Relaxed structures: BaNi4Ga6

One point defect at a time was put into BaNi4Ga6: Ni vacancy (8-fold site); Ba-on-Ga antisite (11-fold site); H interstitial. The perfect cell has 33 atoms. Its lattice was held, and the atoms relaxed.

A neutral Ni vacancy (8-fold site) in BaNi4Ga6 (P-6m2), 33-atom cell, relaxed in r2SCAN:
32
Lattice="3.5213 -6.0991 -4.0079 -7.0427 0 -4.0079 3.5213 6.0991 -4.0079" pbc="T T T"
Ga 1.365 -3.196 -8.072
Ga -1.337 -3.272 -7.978
Ni -3.48 -2.051 -8.009
Ni 3.503 -2.023 -8.016
Ba 0.012 -0.007 -8.016
Ga 3.45 0.415 -7.96
Ga -2.119 2.849 -7.999
Ni -3.57 3.497 -6.053
Ga -1.374 4.876 -6.057
Ni -1.173 -4.83 -6.024
Ga -3.503 -3.61 -6.009
Ga 3.738 -3.457 -6.012
Ni 0.075 -2.668 -5.999
Ga -2.146 -1.26 -6.015
Ga -4.879 -1.249 -6.012
Ga 2.133 -1.248 -5.966
Ga 4.889 -1.118 -6.025
Ni -4.765 1.299 -6.041
Ni -2.316 1.294 -5.984
Ni 2.229 1.343 -5.97
Ni 4.763 1.359 -6.039
Ga -0.108 2.424 -5.999
Ni 3.535 3.477 -5.983
Ga 1.342 4.59 -6.011
Ba 3.47 -6.049 -4.077
Ga -1.356 -3.305 -4.046
Ga 1.389 -3.185 -3.976
Ni -3.485 -2.059 -4.014
Ga -3.59 0.389 -4.04
Ga 3.516 0.411 -4.024
Ga 2.136 2.833 -4.008
Ba -0.069 0.02 -3.939

A neutral Ni vacancy (8-fold site) in BaNi4Ga6 (P-6m2), 33-atom cell, relaxed in PBEsol:
32
Lattice="3.5034 -6.068 -3.9765 -7.0067 0 -3.9765 3.5034 6.068 -3.9765" pbc="T T T"
Ga 1.37 -3.199 -7.983
Ni 3.487 -2.013 -7.953
Ba 0.013 -0.008 -7.953
Ga -1.345 -3.245 -7.927
Ni -3.474 -2.039 -7.946
Ga 3.455 0.413 -7.923
Ga -2.102 2.827 -7.943
Ni -1.191 -4.799 -5.977
Ga -3.489 -3.61 -5.961
Ga 3.65 -3.483 -5.966
Ni 0.057 -2.637 -5.952
Ga -4.868 -1.235 -5.965
Ga -2.122 -1.241 -5.968
Ga 4.884 -1.141 -5.973
Ni -4.751 1.296 -5.988
Ni 4.749 1.336 -5.994
Ga -0.073 2.409 -5.957
Ni -3.537 3.484 -6.002
Ga 1.338 4.648 -5.963
Ga -1.386 4.849 -6
Ga 2.115 -1.224 -5.929
Ni -2.286 1.287 -5.935
Ni 2.221 1.321 -5.928
Ni 3.509 3.466 -5.942
Ba 3.469 -6.03 -4.032
Ga -1.366 -3.281 -4.002
Ga 1.386 -3.192 -3.962
Ni -3.475 -2.04 -3.983
Ga -3.549 0.396 -3.991
Ga 3.507 0.407 -3.986
Ga 2.116 2.823 -3.976
Ba -0.05 0.011 -3.921

A neutral Ni vacancy (8-fold site) in BaNi4Ga6 (P-6m2), 33-atom cell, relaxed in r2SCAN+rVV10:
32
Lattice="3.506 -6.0727 -3.9917 -7.0121 0 -3.9917 3.506 6.0727 -3.9917" pbc="T T T"
Ga -1.336 -3.255 -7.951
Ga 1.363 -3.193 -8.029
Ni -3.468 -2.042 -7.977
Ni 3.487 -2.013 -7.983
Ba 0.013 -0.007 -7.983
Ga -2.109 2.834 -7.969
Ga 3.446 0.416 -7.938
Ni -1.174 -4.807 -6
Ga -3.487 -3.598 -5.984
Ga 3.694 -3.455 -5.989
Ni 0.07 -2.652 -5.975
Ga -2.134 -1.254 -5.991
Ga -4.859 -1.243 -5.988
Ga 4.871 -1.125 -5.999
Ni -4.748 1.294 -6.014
Ni -2.301 1.288 -5.96
Ni 4.746 1.349 -6.015
Ga -0.097 2.417 -5.976
Ni -3.55 3.482 -6.027
Ni 3.517 3.465 -5.961
Ga 1.333 4.601 -5.986
Ga -1.373 4.851 -6.031
Ga 2.124 -1.237 -5.945
Ni 2.222 1.333 -5.948
Ba 3.459 -6.026 -4.058
Ga -1.355 -3.288 -4.024
Ga 1.385 -3.18 -3.967
Ni -3.472 -2.048 -3.999
Ga -3.565 0.39 -4.016
Ga 3.504 0.409 -4.006
Ga 2.122 2.823 -3.992
Ba -0.063 0.017 -3.926

A neutral Ba-on-Ga antisite (11-fold site) in BaNi4Ga6 (P-6m2), 33-atom cell, relaxed in r2SCAN:
33
Lattice="3.5213 -6.0991 -4.0079 -7.0427 0 -4.0079 3.5213 6.0991 -4.0079" pbc="T T T"
Ga -3.439 0.453 -8.058
Ga -2.096 2.795 -8.05
Ba -1.356 -3.283 -8.016
Ba -0.029 0.016 -8.022
Ba 7.015 0.017 -8.009
Ga 3.574 0.418 -7.981
Ga 2.127 2.828 -7.959
Ni -0.008 3.97 -7.945
Ni -4.788 1.228 -6.213
Ni -3.456 3.54 -6.213
Ni 1.18 -4.758 -6.059
Ga 3.41 -3.587 -6.109
Ga 2.126 -1.212 -6.09
Ga 4.815 -1.15 -6.105
Ni 2.268 1.295 -6.016
Ni 4.745 1.327 -6.012
Ni -2.332 1.357 -5.964
Ga 0.017 2.459 -6.005
Ni 3.534 3.487 -6.007
Ga -1.361 4.852 -6.012
Ga 1.401 4.855 -6.019
Ga -3.639 -3.595 -5.919
Ga -4.93 -1.235 -5.933
Ga -2.232 -1.16 -5.915
Ni -1.273 -4.876 -5.81
Ni 0.064 -2.566 -5.81
Ga 2.135 2.843 -4.065
Ni 0.079 4.121 -4.078
Ga 1.409 -3.347 -3.966
Ni 3.283 -1.895 -4.008
Ba 0.042 -0.024 -4.008
Ga -3.366 0.223 -3.977
Ga -1.876 2.804 -4.039

A neutral Ba-on-Ga antisite (11-fold site) in BaNi4Ga6 (P-6m2), 33-atom cell, relaxed in PBEsol:
33
Lattice="3.5034 -6.068 -3.9765 -7.0067 0 -3.9765 3.5034 6.068 -3.9765" pbc="T T T"
Ba -1.347 -3.268 -7.953
Ba -0.026 0.016 -7.958
Ga -3.43 0.443 -7.989
Ga -2.089 2.783 -7.982
Ba 6.979 0.014 -7.947
Ga 3.552 0.418 -7.924
Ga 2.115 2.818 -7.901
Ni -0.009 3.954 -7.887
Ga 3.405 -3.59 -6.053
Ga 4.817 -1.149 -6.051
Ni -4.778 1.224 -6.144
Ni -3.449 3.533 -6.145
Ni 1.181 -4.738 -6.008
Ga 2.11 -1.2 -6.034
Ni 2.25 1.286 -5.968
Ni 4.729 1.315 -5.965
Ga 0.013 2.429 -5.959
Ni 3.515 3.477 -5.961
Ga -1.366 4.834 -5.965
Ga 1.406 4.842 -5.97
Ga -3.603 -3.597 -5.879
Ga -4.912 -1.228 -5.896
Ga -2.195 -1.154 -5.876
Ni -2.313 1.346 -5.922
Ni -1.281 -4.848 -5.784
Ni 0.054 -2.542 -5.785
Ni 3.292 -1.901 -3.976
Ba 0.038 -0.022 -3.976
Ga -3.365 0.235 -3.952
Ga -1.886 2.797 -4.001
Ga 2.12 2.827 -4.029
Ni 0.075 4.099 -4.043
Ga 1.404 -3.319 -3.941

A neutral Ba-on-Ga antisite (11-fold site) in BaNi4Ga6 (P-6m2), 33-atom cell, relaxed in r2SCAN+rVV10:
33
Lattice="3.506 -6.0727 -3.9917 -7.0121 0 -3.9917 3.506 6.0727 -3.9917" pbc="T T T"
Ba -1.353 -3.267 -7.983
Ba -0.029 0.013 -7.99
Ba 6.987 0.019 -7.977
Ga 3.557 0.417 -7.952
Ga -3.425 0.451 -8.022
Ga -2.088 2.784 -8.015
Ga 2.118 2.816 -7.928
Ni -0.008 3.954 -7.913
Ni -4.772 1.224 -6.18
Ni -3.445 3.528 -6.18
Ga 3.398 -3.575 -6.085
Ga 2.117 -1.207 -6.066
Ga 4.799 -1.145 -6.08
Ni 1.177 -4.739 -6.034
Ni 2.257 1.287 -5.991
Ni 4.727 1.32 -5.988
Ga 0.017 2.444 -5.98
Ni 3.52 3.474 -5.984
Ga -1.356 4.831 -5.988
Ga 1.398 4.836 -5.995
Ga -3.621 -3.583 -5.895
Ga -4.908 -1.23 -5.909
Ga -2.217 -1.155 -5.89
Ni -2.319 1.35 -5.941
Ni -1.272 -4.853 -5.795
Ni 0.06 -2.552 -5.795
Ni 0.078 4.103 -4.062
Ga 1.403 -3.332 -3.953
Ni 3.274 -1.89 -3.992
Ba 0.042 -0.024 -3.992
Ga -3.357 0.226 -3.963
Ga -1.874 2.794 -4.021
Ga 2.126 2.831 -4.047
